Relaxed structures: DySBr

In DySBr, every Dy atom was replaced by La, Tb or Er. Each began in the structure of DySBr, and the atoms and the lattice relaxed within its symmetry.

DySBr (Pmmn), spin-polarized, relaxed in r2SCAN+D3(BJ) (VASP):
{"group": "Pmmn", "origin": 2, "cell": {"a": 4.05, "b": 5.374, "c": 7.98}, "sites": [["Br", "2b", 0.25, 0.75, 0.385], ["Dy", "2a", 0.25, 0.25, 0.858], ["S", "2b", 0.25, 0.75, 0.9132]]}

LaSBr (P4/nmm), relaxed in rVV10 (our DFT code):
{"group": "P4/nmm", "origin": 2, "cell": {"a": 5.003, "c": 7.139}, "sites": [["Br", "2b", 0.25, 0.75, 0.5], ["La", "2c", 0.25, 0.25, 0.7969], ["S", "2a", 0.25, 0.75, 0]]}

LaSBr (started in P4/nmm), relaxed in r2SCAN+D3(BJ) (VASP):
{"group": "Pmmn", "origin": 2, "cell": {"a": 4.954, "b": 4.956, "c": 7.077}, "sites": [["Br", "2b", 0.25, 0.75, 0.4999], ["La", "2a", 0.25, 0.25, 0.7967], ["S", "2b", 0.25, 0.75, 0.9999]]}

TbSBr (Pmmn), spin-polarized, not the ground state, relaxed in r2SCAN+D3(BJ) (VASP):
{"group": "Pmmn", "origin": 2, "cell": {"a": 4.093, "b": 5.37, "c": 8.007}, "sites": [["Br", "2b", 0.25, 0.75, 0.3858], ["S", "2b", 0.25, 0.75, 0.9142], ["Tb", "2a", 0.25, 0.25, 0.8563]]}

ErSBr (Pmmn), spin-polarized, relaxed in r2SCAN+D3(BJ) (VASP):
{"group": "Pmmn", "origin": 2, "cell": {"a": 4.046, "b": 5.312, "c": 7.947}, "sites": [["Br", "2b", 0.25, 0.75, 0.3796], ["Er", "2a", 0.25, 0.25, 0.8606], ["S", "2b", 0.25, 0.75, 0.9119]]}

LaSBr (Pmmn), held on the lattice of DySBr, relaxed in rVV10 (our DFT code):
{"group": "Pmmn", "origin": 2, "cell": {"a": 4.1, "b": 5.42, "c": 7.896}, "sites": [["Br", "2b", 0.25, 0.75, 0.4462], ["La", "2a", 0.25, 0.25, 0.8229], ["S", "2b", 0.25, 0.75, 0.9236]]}

LaSBr (Pmmn), held on the lattice of DySBr, relaxed in r2SCAN+D3(BJ) (VASP):
{"group": "Pmmn", "origin": 2, "cell": {"a": 4.049, "b": 5.375, "c": 7.984}, "sites": [["Br", "2b", 0.25, 0.75, 0.4361], ["La", "2a", 0.25, 0.25, 0.8268], ["S", "2b", 0.25, 0.75, 0.9239]]}
